Relaxed structures: ZnTe

In ZnTe, one Te atom in 16 was replaced by Si or Ge. All runs used one cell of 32 atoms, in which the atoms and the lattice relaxed.

Si substituting for Te in ZnTe (F-43m), 1 in 16, spin-polarized, relaxed in r2SCAN:
{"group": "I-43m", "cell": {"a": 12.157}, "sites": [["Si", "2a", 0, 0, 0], ["Te", "6b", 0, 0, 0.5], ["Te", "24g", 0.0012, 0.2481, 0.2481], ["Zn", "8c", 0.1138, 0.1138, 0.1138], ["Zn", "24g", 0.1256, 0.1256, 0.6262]]}

Si substituting for Te in ZnTe (F-43m), 1 in 16, spin-polarized, relaxed in PBEsol:
{"group": "I-43m", "cell": {"a": 12.061}, "sites": [["Si", "2a", 0, 0, 0], ["Te", "6b", 0, 0, 0.5], ["Te", "24g", 0.0015, 0.2479, 0.2479], ["Zn", "8c", 0.1139, 0.1139, 0.1139], ["Zn", "24g", 0.1256, 0.1256, 0.6262]]}

Si substituting for Te in ZnTe (F-43m), 1 in 16, spin-polarized, relaxed in r2SCAN+D3(BJ)-ATM:
{"group": "I-43m", "cell": {"a": 12.099}, "sites": [["Si", "2a", 0, 0, 0], ["Te", "6b", 0, 0, 0.5], ["Te", "24g", 0.0014, 0.248, 0.248], ["Zn", "8c", 0.1139, 0.1139, 0.1139], ["Zn", "24g", 0.1256, 0.1256, 0.6262]]}

Ge substituting for Te in ZnTe (F-43m), 1 in 16, spin-polarized, relaxed in r2SCAN:
{"group": "I-43m", "cell": {"a": 12.172}, "sites": [["Ge", "2a", 0, 0, 0], ["Te", "6b", 0, 0, 0.5], ["Te", "24g", 0.0008, 0.2484, 0.2484], ["Zn", "8c", 0.116, 0.116, 0.116], ["Zn", "24g", 0.1255, 0.1255, 0.6259]]}

Ge substituting for Te in ZnTe (F-43m), 1 in 16, spin-polarized, relaxed in PBEsol:
{"group": "I-43m", "cell": {"a": 12.076}, "sites": [["Ge", "2a", 0, 0, 0], ["Te", "6b", 0, 0, 0.5], ["Te", "24g", 0.0011, 0.2483, 0.2483], ["Zn", "8c", 0.116, 0.116, 0.116], ["Zn", "24g", 0.1255, 0.1255, 0.6259]]}

Ge substituting for Te in ZnTe (F-43m), 1 in 16, spin-polarized, relaxed in r2SCAN+D3(BJ)-ATM:
{"group": "I-43m", "cell": {"a": 12.113}, "sites": [["Ge", "2a", 0, 0, 0], ["Te", "6b", 0, 0, 0.5], ["Te", "24g", 0.001, 0.2484, 0.2484], ["Zn", "8c", 0.1159, 0.1159, 0.1159], ["Zn", "24g", 0.1255, 0.1255, 0.626]]}
